Relaxed structures: InCu

Hydrostatic pressure was applied to InCu. The atoms and the lattice relaxed at each pressure.

InCu (P63/mmc), relaxed in AM05 (VASP):
{"group": "P6_3/mmc", "cell": {"a": 4.168, "c": 4.875}, "sites": [["Cu", "2a", 0, 0, 0], ["In", "2c", "1/3", "2/3", 0.25]]}

InCu (P63/mmc), relaxed in SOGGA (VASP):
{"group": "P6_3/mmc", "cell": {"a": 4.148, "c": 4.851}, "sites": [["Cu", "2a", 0, 0, 0], ["In", "2c", "1/3", "2/3", 0.25]]}

InCu (P63/mmc), relaxed in r2SCAN+SOC (our DFT code):
{"group": "P6_3/mmc", "cell": {"a": 4.191, "c": 4.889}, "sites": [["Cu", "2a", 0, 0, 0], ["In", "2c", "1/3", "2/3", 0.25]]}

InCu (P63/mmc), at 5 GPa, relaxed in r2SCAN (our DFT code):
{"group": "P6_3/mmc", "cell": {"a": 4.113, "c": 4.82}, "sites": [["Cu", "2a", 0, 0, 0], ["In", "2c", "1/3", "2/3", 0.25]]}

InCu (P63/mmc), at 5 GPa, relaxed in PBEsol (our DFT code):
{"group": "P6_3/mmc", "cell": {"a": 4.086, "c": 4.8}, "sites": [["Cu", "2a", 0, 0, 0], ["In", "2c", "1/3", "2/3", 0.25]]}

InCu (P63/mmc), at 5 GPa, relaxed in AM05 (VASP):
{"group": "P6_3/mmc", "cell": {"a": 4.091, "c": 4.802}, "sites": [["Cu", "2a", 0, 0, 0], ["In", "2c", "1/3", "2/3", 0.25]]}

InCu (P63/mmc), at 5 GPa, relaxed in SOGGA (VASP):
{"group": "P6_3/mmc", "cell": {"a": 4.073, "c": 4.787}, "sites": [["Cu", "2a", 0, 0, 0], ["In", "2c", "1/3", "2/3", 0.25]]}

InCu (P63/mmc), at 5 GPa, relaxed in r2SCAN+SOC (our DFT code):
{"group": "P6_3/mmc", "cell": {"a": 4.112, "c": 4.818}, "sites": [["Cu", "2a", 0, 0, 0], ["In", "2c", "1/3", "2/3", 0.25]]}

InCu (P63/mmc), at 5 GPa, relaxed in HSE06 (our DFT code):
{"group": "P6_3/mmc", "cell": {"a": 4.143, "c": 4.857}, "sites": [["Cu", "2a", 0, 0, 0], ["In", "2c", "1/3", "2/3", 0.25]]}

InCu (P63/mmc), at 5 GPa, relaxed in LDA (CP2K):
{"group": "P6_3/mmc", "cell": {"a": 4.053, "c": 4.787}, "sites": [["Cu", "2a", 0, 0, 0], ["In", "2c", "1/3", "2/3", 0.25]]}

InCu (P63/mmc), at 10 GPa, relaxed in r2SCAN (our DFT code):
{"group": "P6_3/mmc", "cell": {"a": 4.05, "c": 4.767}, "sites": [["Cu", "2a", 0, 0, 0], ["In", "2c", "1/3", "2/3", 0.25]]}

InCu (P63/mmc), at 10 GPa, relaxed in PBEsol (our DFT code):
{"group": "P6_3/mmc", "cell": {"a": 4.025, "c": 4.748}, "sites": [["Cu", "2a", 0, 0, 0], ["In", "2c", "1/3", "2/3", 0.25]]}

InCu (P63/mmc), at 10 GPa, relaxed in AM05 (VASP):
{"group": "P6_3/mmc", "cell": {"a": 4.029, "c": 4.747}, "sites": [["Cu", "2a", 0, 0, 0], ["In", "2c", "1/3", "2/3", 0.25]]}

InCu (P63/mmc), at 10 GPa, relaxed in SOGGA (VASP):
{"group": "P6_3/mmc", "cell": {"a": 4.014, "c": 4.737}, "sites": [["Cu", "2a", 0, 0, 0], ["In", "2c", "1/3", "2/3", 0.25]]}

InCu (P63/mmc), at 10 GPa, relaxed in r2SCAN+SOC (our DFT code):
{"group": "P6_3/mmc", "cell": {"a": 4.05, "c": 4.764}, "sites": [["Cu", "2a", 0, 0, 0], ["In", "2c", "1/3", "2/3", 0.25]]}

InCu (P63/mmc), at 10 GPa, relaxed in HSE06 (our DFT code):
{"group": "P6_3/mmc", "cell": {"a": 4.065, "c": 4.811}, "sites": [["Cu", "2a", 0, 0, 0], ["In", "2c", "1/3", "2/3", 0.25]]}

InCu (P63/mmc), at 10 GPa, relaxed in LDA (CP2K):
{"group": "P6_3/mmc", "cell": {"a": 3.997, "c": 4.736}, "sites": [["Cu", "2a", 0, 0, 0], ["In", "2c", "1/3", "2/3", 0.25]]}

InCu (P63/mmc), at 20 GPa, relaxed in r2SCAN (our DFT code):
{"group": "P6_3/mmc", "cell": {"a": 3.954, "c": 4.684}, "sites": [["Cu", "2a", 0, 0, 0], ["In", "2c", "1/3", "2/3", 0.25]]}

InCu (P63/mmc), at 20 GPa, relaxed in PBEsol (our DFT code):
{"group": "P6_3/mmc", "cell": {"a": 3.931, "c": 4.667}, "sites": [["Cu", "2a", 0, 0, 0], ["In", "2c", "1/3", "2/3", 0.25]]}

InCu (P63/mmc), at 20 GPa, relaxed in AM05 (VASP):
{"group": "P6_3/mmc", "cell": {"a": 3.934, "c": 4.663}, "sites": [["Cu", "2a", 0, 0, 0], ["In", "2c", "1/3", "2/3", 0.25]]}

InCu (P63/mmc), at 20 GPa, relaxed in SOGGA (VASP):
{"group": "P6_3/mmc", "cell": {"a": 3.923, "c": 4.657}, "sites": [["Cu", "2a", 0, 0, 0], ["In", "2c", "1/3", "2/3", 0.25]]}

InCu (P63/mmc), at 20 GPa, relaxed in r2SCAN+SOC (our DFT code):
{"group": "P6_3/mmc", "cell": {"a": 3.954, "c": 4.681}, "sites": [["Cu", "2a", 0, 0, 0], ["In", "2c", "1/3", "2/3", 0.25]]}

InCu (P63/mmc), at 20 GPa, relaxed in HSE06 (our DFT code):
{"group": "P6_3/mmc", "cell": {"a": 3.966, "c": 4.707}, "sites": [["Cu", "2a", 0, 0, 0], ["In", "2c", "1/3", "2/3", 0.25]]}

InCu (P63/mmc), at 20 GPa, relaxed in LDA (CP2K):
{"group": "P6_3/mmc", "cell": {"a": 3.91, "c": 4.656}, "sites": [["Cu", "2a", 0, 0, 0], ["In", "2c", "1/3", "2/3", 0.25]]}
